Relaxed structures: Co2Ni3Al3

Hydrostatic pressure was applied to Co2Ni3Al3. The atoms and the lattice relaxed at each pressure.

Co2Ni3Al3 (Amm2), spin-polarized, relaxed in BEEF-vdW (VASP):
{"group": "Amm2", "cell": {"a": 3.795, "b": 7.524, "c": 6.578}, "sites": [["Al", "2a", 0, 0, 0.5042], ["Al", "4e", 0.5, 0.2244, 0.0011], ["Co", "2a", 0, 0, 0.9916], ["Co", "2b", 0.5, 0, 0.7295], ["Ni", "2b", 0.5, 0, 0.277], ["Ni", "4d", 0, 0.2465, 0.2477]]}

Co2Ni3Al3 (Amm2), at 2.5 GPa, spin-polarized, relaxed in PBEsol (VASP):
{"group": "Amm2", "cell": {"a": 3.716, "b": 7.356, "c": 6.486}, "sites": [["Al", "2a", 0, 0, 0.5033], ["Al", "4e", 0.5, 0.2228, 0.001], ["Co", "2a", 0, 0, 0.9934], ["Co", "2b", 0.5, 0, 0.7288], ["Ni", "2b", 0.5, 0, 0.2766], ["Ni", "4d", 0, 0.2471, 0.2479]]}

Co2Ni3Al3 (Amm2), at 2.5 GPa, spin-polarized, relaxed in BEEF-vdW (VASP):
{"group": "Amm2", "cell": {"a": 3.776, "b": 7.483, "c": 6.549}, "sites": [["Al", "2a", 0, 0, 0.504], ["Al", "4e", 0.5, 0.2243, 0.001], ["Co", "2a", 0, 0, 0.9922], ["Co", "2b", 0.5, 0, 0.7292], ["Ni", "2b", 0.5, 0, 0.2769], ["Ni", "4d", 0, 0.2466, 0.2478]]}

Co2Ni3Al3 (Amm2), at 5 GPa, spin-polarized, relaxed in PBEsol (VASP):
{"group": "Amm2", "cell": {"a": 3.702, "b": 7.325, "c": 6.459}, "sites": [["Al", "2a", 0, 0, 0.5032], ["Al", "4e", 0.5, 0.223, 0.0009], ["Co", "2a", 0, 0, 0.9937], ["Co", "2b", 0.5, 0, 0.7287], ["Ni", "2b", 0.5, 0, 0.2765], ["Ni", "4d", 0, 0.2472, 0.248]]}

Co2Ni3Al3 (Amm2), at 5 GPa, spin-polarized, relaxed in BEEF-vdW (VASP):
{"group": "Amm2", "cell": {"a": 3.759, "b": 7.438, "c": 6.529}, "sites": [["Al", "2a", 0, 0, 0.5038], ["Al", "4e", 0.5, 0.224, 0.001], ["Co", "2a", 0, 0, 0.9929], ["Co", "2b", 0.5, 0, 0.7286], ["Ni", "2b", 0.5, 0, 0.277], ["Ni", "4d", 0, 0.2468, 0.2479]]}

Co2Ni3Al3 (Amm2), at 7.5 GPa, spin-polarized, relaxed in PBEsol (VASP):
{"group": "Amm2", "cell": {"a": 3.689, "b": 7.297, "c": 6.433}, "sites": [["Al", "2a", 0, 0, 0.5031], ["Al", "4e", 0.5, 0.2231, 0.0009], ["Co", "2a", 0, 0, 0.994], ["Co", "2b", 0.5, 0, 0.7286], ["Ni", "2b", 0.5, 0, 0.2764], ["Ni", "4d", 0, 0.2473, 0.248]]}

Co2Ni3Al3 (Amm2), at 7.5 GPa, spin-polarized, relaxed in BEEF-vdW (VASP):
{"group": "Amm2", "cell": {"a": 3.742, "b": 7.408, "c": 6.498}, "sites": [["Al", "2a", 0, 0, 0.5038], ["Al", "4e", 0.5, 0.2243, 0.0009], ["Co", "2a", 0, 0, 0.993], ["Co", "2b", 0.5, 0, 0.7287], ["Ni", "2b", 0.5, 0, 0.2767], ["Ni", "4d", 0, 0.2468, 0.248]]}

Co2Ni3Al3 (Amm2), at 10 GPa, spin-polarized, relaxed in PBEsol (VASP):
{"group": "Amm2", "cell": {"a": 3.675, "b": 7.27, "c": 6.41}, "sites": [["Al", "2a", 0, 0, 0.503], ["Al", "4e", 0.5, 0.2232, 0.0009], ["Co", "2a", 0, 0, 0.9942], ["Co", "2b", 0.5, 0, 0.7285], ["Ni", "2b", 0.5, 0, 0.2764], ["Ni", "4d", 0, 0.2474, 0.2481]]}

Co2Ni3Al3 (Amm2), at 10 GPa, spin-polarized, relaxed in BEEF-vdW (VASP):
{"group": "Amm2", "cell": {"a": 3.728, "b": 7.37, "c": 6.48}, "sites": [["Al", "2a", 0, 0, 0.5035], ["Al", "4e", 0.5, 0.224, 0.0008], ["Co", "2a", 0, 0, 0.9938], ["Co", "2b", 0.5, 0, 0.7281], ["Ni", "2b", 0.5, 0, 0.2768], ["Ni", "4d", 0, 0.2471, 0.2481]]}

Co2Ni3Al3 (Amm2), at 10 GPa, spin-polarized, relaxed in r2SCAN (VASP) (doubtful):
{"group": "Amm2", "cell": {"a": 3.833, "b": 7.697, "c": 5.936}, "sites": [["Al", "2a", 0, 0, 0.5007], ["Al", "4e", 0.5, 0.2369, 0.0005], ["Co", "2a", 0, 0, 0.9976], ["Co", "2b", 0.5, 0, 0.7389], ["Ni", "2b", 0.5, 0, 0.266], ["Ni", "4d", 0, 0.248, 0.2479]]}
